Relaxed structures: NbRh5Si

In NbRh5Si, one Rh atom in 20 (11-fold site) was replaced by Fe, Ir or Au. All runs used one cell of 28 atoms, in which the atoms and the lattice relaxed.

Fe substituting for Rh (11-fold site) in NbRh5Si (P4/mmm), 1 in 20, spin-polarized, relaxed in r2SCAN:
28
Lattice="0 7.8276 0 -7.7881 0 0 3.894 3.9138 6.6378" pbc="T T T"
Nb -3.894 0.011 0.014
Rh -5.907 1.957 0.014
Rh -1.881 1.957 0.014
Nb -3.894 3.903 0.014
Rh -5.822 5.871 0.003
Rh -1.966 5.871 0.003
Rh -3.894 1.957 1.888
Fe 0 1.957 1.915
Rh -5.898 3.878 1.918
Rh -1.89 3.878 1.918
Rh -3.894 5.871 1.93
Rh 0 5.871 1.892
Rh -5.898 7.863 1.918
Rh -1.89 7.863 1.918
Si -1.927 5.871 3.312
Si 1.927 5.871 3.312
Si -5.812 9.785 3.349
Si -1.976 9.785 3.349
Rh -1.935 3.921 4.736
Rh 1.935 3.921 4.736
Rh -3.894 5.871 4.723
Rh 0 5.871 4.747
Rh -1.935 7.82 4.736
Rh 1.935 7.82 4.736
Rh -3.894 9.785 4.744
Rh 0 9.785 4.69
Nb -3.894 7.883 6.561
Nb -3.894 11.686 6.561

Fe substituting for Rh (11-fold site) in NbRh5Si (P4/mmm), 1 in 20, spin-polarized, relaxed in PBEsol:
28
Lattice="0 7.7895 0 -7.7547 0 0 3.8773 3.8948 6.5894" pbc="T T T"
Nb -3.877 0.007 0.011
Rh -5.867 1.947 0.016
Rh -1.887 1.947 0.016
Nb -3.877 3.888 0.011
Rh -5.801 5.842 0.002
Rh -1.954 5.842 0.002
Rh -3.877 1.947 1.883
Fe 0 1.947 1.893
Rh -5.87 3.865 1.897
Rh -1.885 3.865 1.897
Rh -3.877 5.842 1.909
Rh 0 5.842 1.877
Rh -5.87 7.82 1.897
Rh -1.885 7.82 1.897
Si -1.925 5.842 3.289
Si 1.925 5.842 3.289
Si -5.804 9.737 3.311
Si -1.951 9.737 3.311
Rh -1.929 3.9 4.703
Rh 1.929 3.9 4.703
Rh -3.877 5.842 4.693
Rh 0 5.842 4.716
Rh -1.929 7.784 4.703
Rh 1.929 7.784 4.703
Rh -3.877 9.737 4.713
Rh 0 9.737 4.662
Nb -3.877 7.824 6.535
Nb -3.877 11.65 6.535

Ir substituting for Rh (11-fold site) in NbRh5Si (P4/mmm), 1 in 20, relaxed in r2SCAN:
28
Lattice="0 7.8424 0 -7.8441 0 0 3.9221 3.9212 6.5917" pbc="T T T"
Rh -5.882 1.961 0.001
Rh -1.962 1.961 0.001
Nb 0 3.918 0.008
Nb 0 7.845 0.008
Rh -3.922 1.961 1.896
Ir 0 1.961 1.88
Rh -5.882 3.922 1.895
Rh -1.962 3.922 1.895
Rh -3.922 5.882 1.893
Rh 0 5.882 1.893
Rh -5.882 7.842 1.895
Rh -1.962 7.842 1.895
Si -5.882 5.882 3.295
Si -1.962 5.882 3.295
Si -5.878 9.803 3.299
Si -1.966 9.803 3.299
Rh -1.961 3.922 4.699
Rh 1.961 3.922 4.699
Rh -3.922 5.882 4.693
Rh 0 5.882 4.701
Rh -1.961 7.842 4.699
Rh 1.961 7.842 4.699
Rh -3.922 9.803 4.695
Rh 0 9.803 4.691
Nb 0 7.844 6.591
Rh -1.957 9.803 6.59
Rh 1.957 9.803 6.59
Nb 0 11.762 6.591

Ir substituting for Rh (11-fold site) in NbRh5Si (P4/mmm), 1 in 20, relaxed in PBEsol:
28
Lattice="0 7.8076 0 -7.8104 0 0 3.9052 3.9038 6.5581" pbc="T T T"
Rh -5.859 1.952 0
Rh -1.952 1.952 0
Nb 0 3.902 0.006
Nb 0 7.81 0.006
Rh -3.905 1.952 1.882
Ir 0 1.952 1.869
Rh -5.857 3.904 1.882
Rh -1.954 3.904 1.882
Rh -3.905 5.856 1.881
Rh 0 5.856 1.88
Rh -5.857 7.808 1.882
Rh -1.954 7.808 1.882
Si -1.953 5.856 3.278
Si 1.953 5.856 3.278
Si -5.85 9.759 3.284
Si -1.961 9.759 3.284
Rh -1.953 3.905 4.678
Rh 1.953 3.905 4.678
Rh -3.905 5.856 4.672
Rh 0 5.856 4.68
Rh -1.953 7.806 4.678
Rh 1.953 7.806 4.678
Rh -3.905 9.759 4.676
Rh 0 9.759 4.67
Nb 0 3.902 6.557
Nb 0 7.809 6.557
Rh -1.947 9.759 6.557
Rh 1.947 9.759 6.557

Au substituting for Rh (11-fold site) in NbRh5Si (P4/mmm), 1 in 20, relaxed in r2SCAN:
28
Lattice="0 7.8263 0 -7.8441 0 0 3.922 3.9132 6.6511" pbc="T T T"
Nb -3.922 0.006 0.002
Nb -3.922 3.907 0.002
Rh -5.888 5.87 0.012
Rh -1.956 5.87 0.012
Rh -3.922 1.957 1.899
Au 0 1.957 1.93
Rh -5.873 3.918 1.917
Rh -1.971 3.918 1.917
Rh -3.922 5.87 1.915
Rh 0 5.87 1.91
Rh -5.873 7.822 1.917
Rh -1.971 7.822 1.917
Si -1.959 5.87 3.324
Si 1.959 5.87 3.324
Si -5.835 9.783 3.364
Si -2.009 9.783 3.364
Rh -1.96 3.915 4.742
Rh 1.96 3.915 4.742
Rh -3.922 5.87 4.745
Rh 0 5.87 4.73
Rh -1.96 7.825 4.742
Rh 1.96 7.825 4.742
Rh -3.922 9.783 4.756
Rh 0 9.783 4.759
Rh -1.944 5.87 6.629
Rh 1.944 5.87 6.629
Nb -3.922 7.876 6.587
Nb -3.922 11.69 6.587

Au substituting for Rh (11-fold site) in NbRh5Si (P4/mmm), 1 in 20, relaxed in PBEsol:
28
Lattice="0 7.7913 0 -7.8097 0 0 3.9048 3.8957 6.6157" pbc="T T T"
Nb -3.905 0.006 0.002
Nb -3.905 3.89 0.002
Rh -5.863 5.843 0.012
Rh -1.947 5.843 0.012
Rh -3.905 1.948 1.886
Au 0 1.948 1.914
Rh -5.848 3.899 1.903
Rh -1.961 3.899 1.903
Rh -3.905 5.843 1.899
Rh 0 5.843 1.897
Rh -5.848 7.788 1.903
Rh -1.961 7.788 1.903
Si -1.952 5.843 3.307
Si 1.952 5.843 3.307
Si -5.811 9.739 3.345
Si -1.998 9.739 3.345
Rh -1.951 3.897 4.72
Rh 1.951 3.897 4.72
Rh -3.905 5.843 4.722
Rh 0 5.843 4.709
Rh -1.951 7.79 4.72
Rh 1.951 7.79 4.72
Rh -3.905 9.739 4.735
Rh 0 9.739 4.736
Rh -1.934 5.843 6.593
Rh 1.934 5.843 6.593
Nb -3.905 7.839 6.555
Nb -3.905 11.639 6.555
